Relaxed structures: Ga2Al4PAs5

One point defect at a time was put into Ga2Al4PAs5: Al vacancy (site 4 of 4); As vacancy (site 2 of 5); Ga-on-As antisite (site 4 of 5). The perfect cell has 36 atoms. Its lattice was held, and the atoms relaxed.

A neutral Al vacancy (site 4 of 4) in Ga2Al4PAs5 (P3m1), 36-atom cell, relaxed in PBEsol (VASP):
{"group": "P31m", "cell": {"a": 6.889, "c": 19.634}, "sites": [["Al", "1a", 0, 0, 0.4952], ["Al", "1a", 0, 0, 0.8327], ["Al", "2b", "1/3", "2/3", 0.1719], ["Al", "2b", "1/3", "2/3", 0.4923], ["Al", "2b", "1/3", "2/3", 0.8353], ["Al", "3c", 0, 0.3292, 0.332], ["As", "1a", 0, 0, 0.059], ["As", "1a", 0, 0, 0.7062], ["As", "2b", "1/3", "2/3", 0.0449], ["As", "2b", "1/3", "2/3", 0.7081], ["As", "3c", 0, 0.2952, 0.2057], ["As", "3c", 0, 0.3308, 0.8776], ["As", "3c", 0, 0.3351, 0.5376], ["Ga", "3c", 0, 0.3226, 0.0046], ["Ga", "3c", 0, 0.3348, 0.6632], ["P", "1a", 0, 0, 0.3745], ["P", "2b", "1/3", "2/3", 0.3703]]}

A neutral As vacancy (site 2 of 5) in Ga2Al4PAs5 (P3m1), 36-atom cell, spin-polarized, relaxed in PBEsol (VASP):
{"group": "P31m", "cell": {"a": 6.889, "c": 19.634}, "sites": [["Al", "1a", 0, 0, 0.1701], ["Al", "1a", 0, 0, 0.4945], ["Al", "1a", 0, 0, 0.8111], ["Al", "2b", "1/3", "2/3", 0.1658], ["Al", "2b", "1/3", "2/3", 0.5031], ["Al", "2b", "1/3", "2/3", 0.8313], ["Al", "3c", 0, 0.3367, 0.3388], ["As", "1a", 0, 0, 0.0435], ["As", "2b", "1/3", "2/3", 0.0382], ["As", "2b", "1/3", "2/3", 0.7068], ["As", "3c", 0, 0.3223, 0.869], ["As", "3c", 0, 0.3248, 0.5446], ["As", "3c", 0, 0.3365, 0.2114], ["Ga", "3c", 0, 0.299, 0.6722], ["Ga", "3c", 0, 0.3269, 0.9957], ["P", "1a", 0, 0, 0.3734], ["P", "2b", "1/3", "2/3", 0.3795]]}

A neutral Ga-on-As antisite (site 4 of 5) in Ga2Al4PAs5 (P3m1), 36-atom cell, spin-polarized, relaxed in PBEsol (VASP):
{"group": "P31m", "cell": {"a": 6.889, "c": 19.634}, "sites": [["Al", "1a", 0, 0, 0.3427], ["Al", "2b", "1/3", "2/3", 0.3386], ["Al", "3c", 0, 0.6641, 0.4975], ["Al", "3c", 0, 0.6678, 0.8316], ["Al", "3c", 0, 0.6702, 0.1655], ["As", "1a", 0, 0, 0.5384], ["As", "1a", 0, 0, 0.8744], ["As", "2b", "1/3", "2/3", 0.2116], ["As", "2b", "1/3", "2/3", 0.5405], ["As", "2b", "1/3", "2/3", 0.8728], ["As", "3c", 0, 0.6646, 0.0406], ["As", "3c", 0, 0.6677, 0.7065], ["Ga", "1a", 0, 0, 0.2187], ["Ga", "1a", 0, 0, 0.6629], ["Ga", "1a", 0, 0, 0.9992], ["Ga", "2b", "1/3", "2/3", 0.6649], ["Ga", "2b", "1/3", "2/3", 0.9973], ["P", "3c", 0, 0.6631, 0.377]]}
